Relaxed structures: SrMnIrAs2

A uniaxial stress strained SrMnIrAs2 along [001]. Positive strain is tensile. The atoms and the rest of the lattice relaxed, so that the only stress is the imposed one.

SrMnIrAs2 (F222), spin-polarized, relaxed in optPBE-vdW (VASP):
{"group": "F222", "cell": {"a": 5.673, "b": 5.677, "c": 12.648}, "sites": [["As", "8g", 0, 0, 0.3663], ["Ir", "4c", 0.25, 0.25, 0.25], ["Mn", "4d", 0.25, 0.25, 0.75], ["Sr", "4a", 0, 0, 0]]}

SrMnIrAs2 (F222), -1.6% uniaxial strain along [001], spin-polarized, relaxed in PBEsol (VASP):
{"group": "F222", "cell": {"a": 5.625, "b": 5.629, "c": 12.086}, "sites": [["As", "8g", 0, 0, 0.366], ["Ir", "4c", 0.25, 0.25, 0.25], ["Mn", "4d", 0.25, 0.25, 0.75], ["Sr", "4a", 0, 0, 0]]}

SrMnIrAs2 (F222), -1.6% uniaxial strain along [001], spin-polarized, relaxed in optPBE-vdW (VASP):
{"group": "F222", "cell": {"a": 5.706, "b": 5.71, "c": 12.446}, "sites": [["As", "8g", 0, 0, 0.3664], ["Ir", "4c", 0.25, 0.25, 0.25], ["Mn", "4d", 0.25, 0.25, 0.75], ["Sr", "4a", 0, 0, 0]]}

SrMnIrAs2 (F222), -0.8% uniaxial strain along [001], spin-polarized, relaxed in PBEsol (VASP):
{"group": "F222", "cell": {"a": 5.61, "b": 5.613, "c": 12.184}, "sites": [["As", "8g", 0, 0, 0.3659], ["Ir", "4c", 0.25, 0.25, 0.25], ["Mn", "4d", 0.25, 0.25, 0.75], ["Sr", "4a", 0, 0, 0]]}

SrMnIrAs2 (F222), -0.8% uniaxial strain along [001], spin-polarized, relaxed in optPBE-vdW (VASP):
{"group": "F222", "cell": {"a": 5.689, "b": 5.693, "c": 12.547}, "sites": [["As", "8g", 0, 0, 0.3663], ["Ir", "4c", 0.25, 0.25, 0.25], ["Mn", "4d", 0.25, 0.25, 0.75], ["Sr", "4a", 0, 0, 0]]}

SrMnIrAs2 (F222), +0.8% uniaxial strain along [001], spin-polarized, relaxed in PBEsol (VASP):
{"group": "F222", "cell": {"a": 5.581, "b": 5.584, "c": 12.381}, "sites": [["As", "8g", 0, 0, 0.3657], ["Ir", "4c", 0.25, 0.25, 0.25], ["Mn", "4d", 0.25, 0.25, 0.75], ["Sr", "4a", 0, 0, 0]]}

SrMnIrAs2 (F222), +0.8% uniaxial strain along [001], spin-polarized, relaxed in optPBE-vdW (VASP):
{"group": "F222", "cell": {"a": 5.657, "b": 5.662, "c": 12.75}, "sites": [["As", "8g", 0, 0, 0.3662], ["Ir", "4c", 0.25, 0.25, 0.25], ["Mn", "4d", 0.25, 0.25, 0.75], ["Sr", "4a", 0, 0, 0]]}

SrMnIrAs2 (F222), +1.6% uniaxial strain along [001], spin-polarized, relaxed in PBEsol (VASP):
{"group": "F222", "cell": {"a": 5.567, "b": 5.57, "c": 12.479}, "sites": [["As", "8g", 0, 0, 0.3656], ["Ir", "4c", 0.25, 0.25, 0.25], ["Mn", "4d", 0.25, 0.25, 0.75], ["Sr", "4a", 0, 0, 0]]}

SrMnIrAs2 (F222), +1.6% uniaxial strain along [001], spin-polarized, relaxed in optPBE-vdW (VASP):
{"group": "F222", "cell": {"a": 5.643, "b": 5.647, "c": 12.851}, "sites": [["As", "8g", 0, 0, 0.3661], ["Ir", "4c", 0.25, 0.25, 0.25], ["Mn", "4d", 0.25, 0.25, 0.75], ["Sr", "4a", 0, 0, 0]]}

SrMnIrAs2 (F222), +1.6% uniaxial strain along [001], spin-polarized, relaxed in r2SCAN (VASP):
{"group": "F222", "cell": {"a": 5.705, "b": 5.718, "c": 12.507}, "sites": [["As", "8g", 0, 0, 0.3659], ["Ir", "4c", 0.25, 0.25, 0.25], ["Mn", "4d", 0.25, 0.25, 0.75], ["Sr", "4a", 0, 0, 0]]}

SrMnIrAs2 (F222), +1.6% uniaxial strain along [001], other dimensions held, spin-polarized, relaxed in PBEsol (VASP):
{"group": "F222", "cell": {"a": 5.596, "b": 5.598, "c": 12.479}, "sites": [["As", "8g", 0, 0, 0.3649], ["Ir", "4c", 0.25, 0.25, 0.25], ["Mn", "4d", 0.25, 0.25, 0.75], ["Sr", "4a", 0, 0, 0]]}

SrMnIrAs2 (F222), +1.6% uniaxial strain along [001], other dimensions held, spin-polarized, relaxed in optPBE-vdW (VASP):
{"group": "F222", "cell": {"a": 5.673, "b": 5.677, "c": 12.851}, "sites": [["As", "8g", 0, 0, 0.3655], ["Ir", "4c", 0.25, 0.25, 0.25], ["Mn", "4d", 0.25, 0.25, 0.75], ["Sr", "4a", 0, 0, 0]]}
